Computed properties of MgMnSc4Se8 (F-43m)

This crystal was derived from MgSc2Se4 (Fd-3m) by replacing 50% of the Mg by Zn in an ordered pattern, then replacing Zn by Mn.

The geometry is from PBEsol (Quantum ESPRESSO, 45 Ry cutoff) under symmetry constraints. Single-point runs followed with PBE+U (VASP; U = 4.5 eV on Mn d, U = 7.5 eV on Zn d). Values from the machine-learned potential PET-OMat-S follow a separate relaxation.

Computing times, on virtual CPUs of a shared server
Method | k-points | One run
PBEsol (Quantum ESPRESSO) | 4×4×4 | 2.6 min on 8 CPUs
PBE+U (VASP) | 4×4×4 | not given
PET-OMat-S | n/a | under 1 s on 1 CPU
One run is the wall time to compute the 14-atom cell from scratch, at fixed geometry with those k-points, plus any analysis of its bands, orbitals and charges, which differs between methods.

The formation energy's elemental references include antiferromagnetic fcc Mn. The spins were started parallel, and another order may lie lower.

Property | PBEsol | PBE+U | PET-OMat-S
Band gap (eV) | 0.52 | 0.75 | n/a
Formation energy (eV/atom) | −1.441 | n/a | −1.458
Spin moment per atom (μB) | 0.36 | 0.36 | n/a
Volume per atom (Å³) | 23.93 | n/a | 25.06
Bulk modulus (GPa) | n/a | n/a | 57

In PBEsol the valence edge is mainly Se p; the conduction edge is mainly Sc d.

At 0 K, PET-OMat-S finds no imaginary vibration at the zone centre.

Cubic, F-43m (No. 216), with a = 11.026 Å
Mn 4c (1/4, 1/4, 1/4)
Mg 4b (0, 0, 1/2)
Sc 16e (0.1247, 0.1247, 0.8753)
Se 16e (0.1197, 0.1197, 0.1197), 16e (0.1329, 0.1329, 0.6329)

Mg has 4 Se at 2.54 Å; Sc has 6 Se at 2.68 to 2.70 Å; Mn has 4 Se at 2.49 Å.